Crystal record: Cs2TiWCl6 (P-3m1)

This crystal was modelled from Cs2TiWI6 (P-3m1; itself made from CsVBr3 by substitution) by replacing I by Cl.

Structure relaxed by PBE in the program Quantum ESPRESSO. Also run on that structure: r2SCAN (VASP). Relaxed separately: the machine-learned potential PET-MAD-S 1.6 and PBEsol (VASP).

Computing times, on virtual CPUs of a shared server
Method | k-points | One run
PBE (Quantum ESPRESSO) | 4×4×6 | 2 min on 8 CPUs
PBEsol (VASP) | 4×4×6 | not given
r2SCAN (VASP) | 4×4×6 | not given
PET-MAD-S 1.6 | n/a | under 1 s on 1 CPU
One run is the wall time to compute the 10-atom cell from scratch, at fixed geometry with those k-points, plus any analysis of its bands, orbitals and charges, which differs between methods.

A machine-learned potential finds that this structure, once disturbed, distorts and gains at least 21 meV per atom. The density of states is a broadened average over interpolated bands, and can be 20% or more from the value at the Fermi level itself. Spin-orbit coupling is left out of the properties listed below, though the crystal holds W.

Property | Method and value
Band gap (eV) | PBE gives 0.02, r2SCAN gives 0.00, PBEsol gives 0.03
Formation energy (eV/atom) | PBE gives −1.326, PET-MAD-S 1.6 gives −1.534, PBEsol gives −1.377
Volume per atom (Å³) | PBE gives 28.22, PET-MAD-S 1.6 gives 26.64, PBEsol gives 25.79
Bulk modulus (GPa) | PET-MAD-S 1.6 gives 23
Density of states at E_F (states/eV per atom) | r2SCAN gives 0.25

At 0 K, PET-MAD-S 1.6 finds it unstable, with imaginary vibration at the zone centre (down to 270i cm⁻¹).

The crystal is trigonal (P-3m1). Its primitive cell in extended XYZ format, in Å:
10
Lattice="7.8917 0 0 -3.9459 6.8344 0 0 0 5.2326" pbc="T T T"
Ti 0 0 0
Cl -2.069 5.751 1.342
Cl 3.946 4.667 3.89
Cl 0 2.168 1.342
Cl 6.014 1.084 3.89
Cl 1.877 1.084 3.89
Cl 2.069 5.751 1.342
Cs 3.946 2.278 1.285
Cs 0 4.556 3.948
W 0 0 2.616